Relaxed structures: CoGe2

Shear strain was applied to CoGe2 between [001] and [100]. The strain is the decrease of the right angle between them, in hundredths of a radian. Only the atoms relaxed in the strained cells.

CoGe2 (Cmce), relaxed in r2SCAN+rVV10:
{"group": "Cmce", "cell": {"a": 10.753, "b": 5.586, "c": 5.588}, "sites": [["Co", "8d", 0.117, 0, 0], ["Ge", "8e", 0.25, 0.2484, 0.25], ["Ge", "8f", 0, 0.1581, 0.3418]]}

CoGe2 (Cmce), +1.8% shear strain between [001] and [100], relaxed in r2SCAN:
{"group": "C2/c", "cell": {"a": 10.79, "b": 5.604, "c": 5.606, "beta": 91.03}, "sites": [["Co", "8f", 0.1331, 0.2502, 0.4992], ["Ge", "4e", 0, 0.0035, 0.75], ["Ge", "4e", 0, 0.4998, 0.25], ["Ge", "8f", 0.2497, 0.4083, 0.1583]]}

CoGe2 (Cmce), +1.8% shear strain between [001] and [100], relaxed in PBEsol:
{"group": "C2/c", "cell": {"a": 10.755, "b": 5.589, "c": 5.594, "beta": 91.03}, "sites": [["Co", "8f", 0.1333, 0.2501, 0.4994], ["Ge", "4e", 0, 0.0003, 0.25], ["Ge", "4e", 0, 0.4966, 0.75], ["Ge", "8f", 0.2496, 0.4086, 0.1587]]}

CoGe2 (Cmce), +1.8% shear strain between [001] and [100], relaxed in r2SCAN+rVV10:
{"group": "C2/c", "cell": {"a": 10.753, "b": 5.586, "c": 5.588, "beta": 91.03}, "sites": [["Co", "8f", 0.133, 0.2501, 0.4992], ["Ge", "4e", 0, 0.0033, 0.75], ["Ge", "4e", 0, 0.4999, 0.75], ["Ge", "8f", 0.2497, 0.4082, 0.1581]]}

CoGe2 (Cmce), +1.8% shear strain between [001] and [100], relaxed in HSE06:
{"group": "C2/c", "cell": {"a": 10.771, "b": 5.562, "c": 5.562, "beta": 91.03}, "sites": [["Co", "8f", 0.1321, 0.2497, 0.4989], ["Ge", "4e", 0, 0.0013, 0.75], ["Ge", "4e", 0, 0.4974, 0.75], ["Ge", "8f", 0.2496, 0.0902, 0.1599]]}

CoGe2 (Cmce), +3.6% shear strain between [001] and [100], relaxed in r2SCAN:
{"group": "C2/c", "cell": {"a": 10.792, "b": 5.604, "c": 5.607, "beta": 92.06}, "sites": [["Co", "8f", 0.1331, 0.2503, 0.4985], ["Ge", "4e", 0, 0.0051, 0.75], ["Ge", "4e", 0, 0.4986, 0.75], ["Ge", "8f", 0.2494, 0.4084, 0.1581]]}

CoGe2 (Cmce), +3.6% shear strain between [001] and [100], relaxed in PBEsol:
{"group": "C2/c", "cell": {"a": 10.756, "b": 5.589, "c": 5.595, "beta": 92.06}, "sites": [["Co", "8f", 0.1333, 0.2502, 0.4988], ["Ge", "4e", 0, 0.0012, 0.75], ["Ge", "4e", 0, 0.4951, 0.75], ["Ge", "8f", 0.2492, 0.4086, 0.1585]]}

CoGe2 (Cmce), +3.6% shear strain between [001] and [100], relaxed in r2SCAN+rVV10:
{"group": "C2/c", "cell": {"a": 10.755, "b": 5.586, "c": 5.589, "beta": 92.06}, "sites": [["Co", "8f", 0.1331, 0.2503, 0.4984], ["Ge", "4e", 0, 0.005, 0.75], ["Ge", "4e", 0, 0.4982, 0.75], ["Ge", "8f", 0.2493, 0.4082, 0.1579]]}

CoGe2 (Cmce), +3.6% shear strain between [001] and [100], relaxed in HSE06:
{"group": "C2/c", "cell": {"a": 10.772, "b": 5.562, "c": 5.562, "beta": 92.06}, "sites": [["Co", "8f", 0.1321, 0.2506, 0.4979], ["Ge", "4e", 0, 0.0045, 0.75], ["Ge", "4e", 0, 0.4969, 0.75], ["Ge", "8f", 0.2492, 0.4099, 0.1598]]}

CoGe2 (Cmce), +5.4% shear strain between [001] and [100], relaxed in r2SCAN:
{"group": "C2/c", "cell": {"a": 10.794, "b": 5.604, "c": 5.608, "beta": 93.09}, "sites": [["Co", "8f", 0.1332, 0.2504, 0.4977], ["Ge", "4e", 0, 0.0068, 0.75], ["Ge", "4e", 0, 0.497, 0.75], ["Ge", "8f", 0.2491, 0.4086, 0.1577]]}

CoGe2 (Cmce), +5.4% shear strain between [001] and [100], relaxed in PBEsol:
{"group": "C2/c", "cell": {"a": 10.758, "b": 5.589, "c": 5.596, "beta": 93.09}, "sites": [["Co", "8f", 0.1333, 0.2502, 0.4981], ["Ge", "4e", 0, 0.0029, 0.75], ["Ge", "4e", 0, 0.4937, 0.75], ["Ge", "8f", 0.2488, 0.4087, 0.1582]]}

CoGe2 (Cmce), +5.4% shear strain between [001] and [100], relaxed in r2SCAN+rVV10:
{"group": "C2/c", "cell": {"a": 10.757, "b": 5.586, "c": 5.59, "beta": 93.09}, "sites": [["Co", "8f", 0.1331, 0.2504, 0.4975], ["Ge", "4e", 0, 0.0067, 0.75], ["Ge", "4e", 0, 0.4966, 0.75], ["Ge", "8f", 0.249, 0.4083, 0.1576]]}

CoGe2 (Cmce), +5.4% shear strain between [001] and [100], relaxed in HSE06:
{"group": "C2/c", "cell": {"a": 10.774, "b": 5.562, "c": 5.563, "beta": 93.09}, "sites": [["Co", "8f", 0.1322, 0.2508, 0.4969], ["Ge", "4e", 0, 0.0065, 0.75], ["Ge", "4e", 0, 0.4951, 0.75], ["Ge", "8f", 0.2488, 0.41, 0.1594]]}

CoGe2 (Cmce), +5.4% shear strain between [001] and [100], relaxed in HISS:
{"group": "C2/c", "cell": {"a": 10.693, "b": 5.517, "c": 5.517, "beta": 93.09}, "sites": [["Co", "8f", 0.1319, 0.2512, 0.496], ["Ge", "4e", 0, 0.0083, 0.75], ["Ge", "4e", 0, 0.4952, 0.75], ["Ge", "8f", 0.2488, 0.4098, 0.1593]]}
